Relaxed structures from a DFT study of Mo on Hf's site in HfO2 (P21/c)

They can include metastable forms and reference structures, such as a clean host or a free molecule. Learned potentials proposed many of the starting structures, and made any amorphous part.

A periodic cell (Hf23MoO48, charge -1, net moment 3 μB), relaxed in DD-RSH-CAM:
72
Lattice="5.9776 -5.1817 -5.2301 5.9776 5.1817 -5.2301 3.3847 0 10.4407" pbc="T T T"
O 8.46 0.869 -7.031
Hf 10.187 -0.21 -6.764
Hf 7.293 -2.837 -6.3
Hf 7.296 2.409 -6.308
O 9.007 -1.719 -6.02
O 10.861 1.244 -5.346
O 11.308 -1.27 -5.112
O 6.209 -1.231 -5.11
O 6.194 3.96 -5.143
O 8.01 -3.486 -4.438
O 8.04 1.733 -4.429
Hf 9.703 -2.405 -4.157
Hf 9.777 2.791 -4.151
Hf 6.867 0.222 -3.708
Hf 11.98 0.199 -3.712
O 8.579 -0.869 -3.412
O 5.267 -3.849 -2.714
O 5.312 1.332 -2.741
O 10.415 1.327 -2.74
O 5.795 -1.334 -2.503
O 10.876 -1.336 -2.5
O 5.771 3.82 -2.483
O 7.667 -4.273 -1.779
O 2.512 0.869 -1.833
O 7.615 0.879 -1.822
O 12.712 0.873 -1.844
Hf 4.216 -0.224 -1.544
Hf 9.324 -0.212 -1.535
Hf 14.455 -0.186 -1.538
Hf 6.436 -2.809 -1.103
Hf 6.434 2.372 -1.085
O 3.057 -1.731 -0.806
O 8.15 -1.708 -0.798
O 8.148 3.473 -0.802
O 4.882 1.244 -0.126
O 9.987 1.26 -0.128
O 5.359 -1.266 0.106
O 10.455 -1.253 0.114
O 7.177 -3.465 0.793
O 7.188 1.709 0.786
O 12.289 1.713 0.785
Hf 8.894 -2.382 1.074
Hf 8.894 2.813 1.076
Hf 6.011 0.208 1.52
Hf 11.117 0.216 1.527
Mo 0.969 0.12 1.71
O 2.699 -0.896 1.825
O 7.725 -0.877 1.812
O 12.82 -0.879 1.813
O 7.713 4.3 1.809
O 9.583 -3.866 2.436
O 4.456 1.326 2.482
O 9.556 1.342 2.481
O 4.961 -1.341 2.731
O 10.012 -1.343 2.724
O 10.034 3.852 2.702
O 6.765 0.898 3.385
Hf 3.381 -0.224 3.697
Hf 8.463 -0.213 3.696
Hf 5.591 -2.808 4.136
Hf 5.589 2.386 4.127
O 7.256 -1.671 4.434
O 7.272 3.5 4.426
O 9.001 -3.794 4.946
O 4.038 1.263 5.086
O 9.126 1.277 5.091
O 4.477 -1.255 5.331
O 6.344 1.72 5.998
Hf 8.065 -2.414 6.29
Hf 8.052 2.843 6.286
Hf 5.175 0.215 6.727
O 6.87 -0.888 7.03

A periodic cell (Hf23MoO48, charge -2, net moment 2 μB), relaxed in DD-RSH-CAM:
72
Lattice="5.9776 -5.1817 -5.2301 5.9776 5.1817 -5.2301 3.3847 0 10.4407" pbc="T T T"
O 8.421 0.842 -7.022
Hf 10.219 -0.201 -6.789
Hf 7.314 -2.84 -6.298
Hf 7.289 2.411 -6.313
O 9.016 -1.713 -6.043
O 10.854 1.25 -5.316
O 6.171 3.938 -5.187
O 11.326 -1.257 -5.123
O 6.222 -1.233 -5.122
O 8.055 -3.453 -4.468
O 8.024 1.751 -4.426
Hf 9.703 -2.395 -4.183
Hf 9.752 2.827 -4.144
Hf 6.869 0.221 -3.72
Hf 11.972 0.218 -3.717
O 8.591 -0.847 -3.427
O 5.305 1.319 -2.759
O 10.408 1.344 -2.731
O 5.094 -3.793 -2.629
O 5.803 -1.309 -2.514
O 10.879 -1.323 -2.505
O 5.753 3.773 -2.489
O 2.516 0.867 -1.856
O 7.61 0.874 -1.827
O 12.713 0.877 -1.847
O 7.628 -4.304 -1.686
Hf 4.216 -0.226 -1.557
Hf 9.324 -0.208 -1.541
Hf 14.461 -0.191 -1.547
Hf 6.418 -2.809 -1.121
Hf 6.43 2.374 -1.105
O 3.053 -1.733 -0.818
O 8.151 -1.708 -0.814
O 8.156 3.449 -0.815
O 4.891 1.249 -0.144
O 9.984 1.262 -0.13
O 5.354 -1.257 0.092
O 10.452 -1.25 0.106
O 7.167 -3.439 0.81
O 7.184 1.713 0.786
O 12.289 1.711 0.776
Hf 8.891 -2.383 1.062
Hf 8.888 2.816 1.063
Hf 6.003 0.213 1.51
Hf 11.118 0.221 1.528
O 2.69 -0.86 1.813
O 7.725 -0.867 1.797
O 12.816 -0.874 1.796
Mo 0.892 0.215 1.759
O 7.713 4.31 1.793
O 9.586 -3.871 2.42
O 4.456 1.34 2.475
O 9.541 1.346 2.472
O 4.97 -1.337 2.72
O 10.005 -1.348 2.714
O 10.039 3.851 2.678
O 6.761 0.896 3.379
Hf 3.352 -0.222 3.663
Hf 8.463 -0.217 3.686
Hf 5.59 -2.806 4.134
Hf 5.582 2.389 4.118
O 7.26 -1.671 4.425
O 7.255 3.504 4.407
O 9.002 -3.797 4.927
O 4.035 1.264 5.074
O 9.119 1.266 5.081
O 4.474 -1.251 5.312
O 6.345 1.722 5.984
Hf 8.097 -2.434 6.289
Hf 8.065 2.857 6.273
Hf 5.18 0.215 6.708
O 6.875 -0.893 7.015

A periodic cell (Hf23MoO48, charge -3, net moment 1 μB), relaxed in DD-RSH-CAM:
72
Lattice="5.9776 -5.1817 -5.2301 5.9776 5.1817 -5.2301 3.3847 0 10.4407" pbc="T T T"
O 8.39 0.813 -7.014
Hf 10.243 -0.18 -6.79
Hf 7.32 -2.841 -6.275
Hf 7.284 2.405 -6.316
O 9.035 -1.736 -6.037
O 10.819 1.252 -5.3
O 6.143 3.884 -5.231
O 11.34 -1.261 -5.112
O 6.231 -1.234 -5.141
O 8.013 -3.401 -4.393
O 8.016 1.759 -4.431
Hf 9.708 -2.391 -4.167
Hf 9.743 2.846 -4.161
Hf 6.864 0.222 -3.723
Hf 11.967 0.223 -3.721
O 8.598 -0.826 -3.435
Mo 6.822 -4.794 -3.196
O 5.306 1.335 -2.757
O 4.899 -3.714 -2.658
O 10.407 1.353 -2.731
O 5.81 -1.29 -2.542
O 10.863 -1.333 -2.5
O 5.768 3.795 -2.508
O 2.516 0.865 -1.838
O 7.609 0.897 -1.84
O 12.716 0.868 -1.847
O 7.934 -4.131 -1.627
Hf 4.233 -0.237 -1.56
Hf 9.306 -0.215 -1.533
Hf 14.47 -0.201 -1.548
Hf 6.42 -2.916 -1.217
Hf 6.426 2.387 -1.11
O 3.033 -1.727 -0.83
O 8.131 -1.665 -0.796
O 8.149 3.475 -0.811
O 4.889 1.26 -0.153
O 9.969 1.258 -0.138
O 10.457 -1.255 0.106
O 5.315 -1.236 0.074
O 7.165 -3.475 0.797
O 7.194 1.709 0.766
O 12.264 1.714 0.753
Hf 8.876 -2.395 1.035
Hf 8.893 2.819 1.053
Hf 6.019 0.202 1.482
Hf 11.123 0.212 1.528
O 2.663 -0.852 1.835
O 7.736 -0.875 1.789
O 12.821 -0.875 1.79
O 7.707 4.289 1.801
O 9.578 -3.88 2.43
O 4.509 1.332 2.453
O 9.532 1.343 2.462
O 10.009 -1.369 2.707
O 5.011 -1.348 2.686
O 10.044 3.847 2.66
O 6.781 0.89 3.372
Hf 3.402 -0.244 3.645
Hf 8.476 -0.228 3.672
Hf 5.585 -2.822 4.118
Hf 5.596 2.376 4.117
O 7.261 -1.682 4.399
O 7.235 3.515 4.407
O 9.02 -3.828 4.957
O 9.115 1.244 5.08
O 4.094 1.26 5.103
O 4.492 -1.262 5.306
O 6.373 1.713 5.987
Hf 8.081 -2.414 6.263
Hf 8.072 2.861 6.267
Hf 5.183 0.225 6.715
O 6.872 -0.885 7.008

A periodic cell (Hf23MoO48, charge -4), relaxed in DD-RSH-CAM:
72
Lattice="5.9776 -5.1817 -5.2301 5.9776 5.1817 -5.2301 3.3847 0 10.4407" pbc="T T T"
O 8.436 0.828 -7.015
Hf 10.329 -0.178 -6.773
Hf 7.337 -2.865 -6.312
Hf 7.296 2.395 -6.309
O 9.043 -1.74 -6.02
O 10.811 1.246 -5.249
O 6.14 3.888 -5.214
O 11.328 -1.314 -5.067
O 6.234 -1.236 -5.135
O 7.98 -3.469 -4.488
O 8.023 1.748 -4.432
Hf 9.649 -2.429 -4.129
Hf 9.755 2.837 -4.139
Hf 6.865 0.225 -3.715
Hf 11.963 0.211 -3.733
O 8.575 -0.854 -3.401
Mo 6.889 -4.831 -3.081
O 5.3 1.306 -2.755
O 10.409 1.359 -2.716
O 4.975 -3.706 -2.619
O 5.833 -1.298 -2.532
O 10.852 -1.321 -2.467
O 5.804 3.735 -2.5
O 8.174 -3.598 -1.995
O 2.537 0.849 -1.868
O 7.633 0.932 -1.865
O 12.725 0.921 -1.894
Hf 4.241 -0.265 -1.556
Hf 9.316 -0.204 -1.509
Hf 14.459 -0.197 -1.541
Hf 6.483 -2.911 -1.201
Hf 6.421 2.358 -1.076
O 3.04 -1.738 -0.825
O 8.146 3.449 -0.759
O 8.086 -1.506 -0.649
O 4.887 1.221 -0.154
O 9.993 1.25 -0.12
O 5.324 -1.269 0.102
O 10.482 -1.267 0.131
O 7.264 -3.579 0.687
O 12.3 1.686 0.748
O 7.231 1.638 0.765
Hf 8.911 -2.385 1.047
Hf 8.904 2.81 1.073
Hf 6.021 0.171 1.505
Hf 11.162 0.209 1.548
O 2.643 -0.851 1.774
O 12.86 -0.882 1.816
O 7.688 4.254 1.832
O 7.691 -0.976 1.892
O 9.6 -3.901 2.406
O 4.582 1.335 2.423
O 9.558 1.321 2.475
O 10.024 -1.364 2.706
O 4.933 -1.317 2.724
O 10.037 3.842 2.69
O 6.828 0.909 3.373
Hf 3.164 -0.142 3.585
Hf 8.483 -0.247 3.696
Hf 5.557 -2.778 4.129
Hf 5.595 2.355 4.105
O 7.218 3.536 4.432
O 7.231 -1.645 4.454
O 8.977 -3.779 4.88
O 9.125 1.246 5.088
O 4.083 1.267 5.086
O 4.488 -1.292 5.36
O 6.381 1.689 5.974
Hf 8.105 -2.436 6.267
Hf 8.08 2.85 6.271
Hf 5.185 0.195 6.69
O 6.88 -0.919 7.022
